Tetragonal MnCo3Fe8O16 from first principles

The starting structure is that of MnZn3Fe8O16 (P-4m2), with Zn replaced by Co.

VASP relaxed the atoms and the lattice in PBE+U, with PBE PAW potentials (O, Mn_pv, Fe_pv, Co), a 520 eV cutoff, Gaussian smearing of 0.05 eV, U = 3.9 eV on Mn d, U = 5.3 eV on Fe d, U = 3.32 eV on Co d and 4×4×3 k-points along the computed cell's own vectors. r2SCAN was run once at that geometry, with no U, from the same starting spins. The spins are collinear and spin–orbit coupling is left out, so no moment has an orbital part. An atom's moment is the part within a sphere round it, so the atoms' moments needn't add up to the cell's. In a test, such moments on V to Ni lay typically 0.2 to 0.4 μB from measured ordered moments. In a test, a search of spin orders like the one below ended with antiparallel spins for three in four known antiferromagnets, and with parallel ones for seven in eight ferromagnets.

Computing times, on virtual CPUs of a shared server
Method | k-points | Work | Runs | Total CPU time
PBE+U (VASP) | 4×4×3 | 1 cell of 28 atoms, relaxed | 12 | 8.7 h
r2SCAN (VASP) | 4×4×3 | 1 cell of 28 atoms, fixed geometry | 1 | 1.7 h
A total includes any relaxation, mostly from another method's geometry, and further runs for band edges, spin states, other properties or references, whose cells and meshes can differ.

The PBE+U formation energy is against the pure elements, each relaxed by the same method but with no U on Mn, Fe or Co. It includes the fitted corrections of Wang et al. (2021) that the Materials Project uses: −0.687 eV for each O, −1.668 eV for each Mn, −2.256 eV for each Fe and −1.638 eV for each Co. In a test on known compounds, such values lay typically 0.05 eV per atom from measured enthalpies, and over 0.18 in one case of ten. It doesn't show whether the crystal is stable against other compounds.

The crystal is tetragonal (P-4m2). Its 28-atom cell in JSON:
{"lattice_angstrom": [[6.0408, 0.0, 0.0], [0.0, 6.0408, 0.0], [0.0, 0.0, 8.5487]], "species": ["O", "O", "O", "O", "O", "O", "O", "O", "O", "O", "O", "O", "O", "O", "O", "O", "Mn", "Fe", "Fe", "Fe", "Fe", "Fe", "Fe", "Fe", "Fe", "Co", "Co", "Co"], "fractional": [[0.5, 0.27, 0.6156], [0.0, 0.769, 0.1147], [0.27, 0.5, 0.3844], [0.769, 0.0, 0.8853], [0.73, 0.5, 0.3844], [0.231, 0.0, 0.8853], [0.5, 0.73, 0.6156], [0.0, 0.231, 0.1147], [0.5, 0.2256, 0.1387], [0.0, 0.7311, 0.6332], [0.7311, 0.0, 0.3668], [0.2256, 0.5, 0.8613], [0.2689, 0.0, 0.3668], [0.7744, 0.5, 0.8613], [0.5, 0.7744, 0.1387], [0.0, 0.2689, 0.6332], [0.5, 0.5, 0.0], [0.5, 0.7511, 0.3766], [0.0, 0.249, 0.8732], [0.249, 0.0, 0.1268], [0.7511, 0.5, 0.6234], [0.751, 0.0, 0.1268], [0.2489, 0.5, 0.6234], [0.5, 0.2489, 0.3766], [0.0, 0.751, 0.8732], [0.0, 0.0, 0.5], [0.5, 0.0, 0.7498], [0.0, 0.5, 0.2502]]}

Spin moments in μB, in the same order of atoms:
PBE+U: 0.22 0.21 0.22 0.21 0.22 0.21 0.22 0.21 0.24 0.22 0.22 0.24 0.22 0.24 0.24 0.22 −4.48 4.28 4.28 4.28 4.28 4.28 4.28 4.28 4.28 −2.59 −2.60 −2.60
r2SCAN: 0.26 0.26 0.26 0.26 0.26 0.26 0.26 0.26 0.28 0.26 0.26 0.28 0.26 0.28 0.28 0.26 −4.28 4.09 4.10 4.10 4.09 4.10 4.09 4.09 4.10 −2.48 −2.48 −2.48

Property | Method and value
Net spin moment of the 28-atom cell | PBE+U gives 26.00 μB, r2SCAN gives 25.86 μB
Formation energy | PBE+U gives −1.682 eV/atom
Volume | PBE+U gives 11.14 Å³ per atom

In PBE+U the state given has antiparallel spins that don't cancel, and a gap at the computed k-points. Its spins started with sizes of 5 μB on Mn, 5 μB on Fe and 4 μB on Co. The crystal was first relaxed from a start with parallel spins, and two other patterns of signs were then tried at that geometry. The lower lay 100 meV per atom of Co, Fe or Mn below the first state, so it was relaxed in its turn and is the one given. The first had parallel spins, with a net moment of 54.00 μB for this cell. An order that wasn't tried may lie lower. The relaxation kept the symmetry of the atoms and their starting spins. Any distortions of under 0.02 Å were then averaged out.

The measured saturation moment per atom is 0.4231 μB at 5 K (Ansari et al., 2020; on samples of about this composition whose sites are disordered; it includes the orbital moment), while PBE+U gives 0.93 μB.